Computed properties of Pt3ZnS6 (Cmmm)

This crystal was modelled from Pt3ZnO6 (Cmmm) by replacing O by S.

PBE: plane-wave DFT, gave the structure
SevenNet-0: machine-learned potential, relaxed for itself
r2SCAN: meta-GGA DFT, at the PBE geometry

Computing times, on virtual CPUs of a shared Intel Xeon (Granite Rapids) server
Method | k-points | One run
PBE | 6×6×10 | 3.4 min on 1 CPU
r2SCAN | 6×6×10 | 4.2 min on 1 CPU
SevenNet-0 | n/a | under 1 s on 1 CPU
One run is the wall time to compute the 10-atom cell from scratch, at fixed geometry with those k-points, plus any analysis of its bands, orbitals and charges, which differs between methods.

The density of states is a broadened average over interpolated bands, and can be 20% or more from the value at the Fermi level itself. The formation energy's elemental references include the S8 molecule.

Property | PBE | SevenNet-0 | r2SCAN
Formation energy (eV/atom) | −0.327 | −0.300 | n/a
Volume per atom (Å³) | 18.73 | 18.73 | n/a
Density of states within 0.4 eV of E_F (states/eV per atom) | 0.14 | n/a | 0.10

It has no band gap in PBE, and the states at the Fermi level are mainly S p and Pt d.

At 0 K, SevenNet-0 finds it unstable, with imaginary vibration at the zone centre (down to 66i cm⁻¹).

The crystal is orthorhombic (Cmmm). Its primitive cell in extended XYZ format, in Å:
10
Lattice="4.2816 -5.91 0 4.2816 5.91 0 0 0 3.7003" pbc="T T T"
S 1.763 1.48 0
S 6.8 -1.48 0
S 1.763 -1.48 0
S 6.8 1.48 0
S 4.282 -1.806 1.85
S 4.282 1.806 1.85
Zn 4.282 0 0
Pt 2.141 -2.955 1.85
Pt 0 0 0
Pt 2.141 2.955 1.85